RuCoNiSi6 (I4mm)

The starting structure is that of NiSi2 (Fm-3m), with 1/3 of the Ni replaced by Co and 1/3 of the Ni replaced by Ru in one ordered arrangement.

How was it computed?
VASP relaxed the cell in PBEsol, with PBE PAW potentials (Si, Co, Ni, Ru_pv), a 450 eV cutoff, Gaussian smearing of 0.1 eV. A copy was also relaxed with the machine-learned potential PET-OMat-S.

Computing times, on virtual CPUs of a shared server
Method | k-points | One run
PBEsol (VASP) | 9×9×9 | 3.7 min on 4 CPUs
PET-OMat-S | n/a | under 1 s on 1 CPU
One run is the wall time to compute the 9-atom cell from scratch, at fixed geometry with those k-points, plus any analysis of its bands, orbitals and charges, which differs between methods.

A machine-learned potential finds that this structure, once disturbed, distorts and gains at least 23 meV per atom. The density of states is a broadened average over interpolated bands, and can be 20% or more from the value at the Fermi level itself. The properties listed below are for a state with no moment on Co or Ni.

Where are the atoms?
The crystal is tetragonal, I4mm (No. 107), with a = 3.790 Å, c = 16.744 Å. Its sites are Si 4b (0, 1/2, 0.4098), 4b (0, 1/2, 0.2484), 4b (0, 1/2, 0.0921); Co 2a (0, 0, 0.6719); Ni 2a (0, 0, 0.3286); Ru 2a (0, 0, 0.9990).

What does the calculation predict?
Property | PBEsol | PET-OMat-S
Formation energy (eV/atom) | −0.477 | −0.376
Volume per atom (Å³) | 13.36 | 13.79
Bulk modulus (GPa) | n/a | 150
Density of states at E_F (states/eV per atom) | 0.33 | n/a

It has no band gap in PBEsol.

What is known of its stability?
At 0 K, PET-OMat-S finds it unstable, with imaginary vibration in a supercell of 72 atoms (down to 127i cm⁻¹).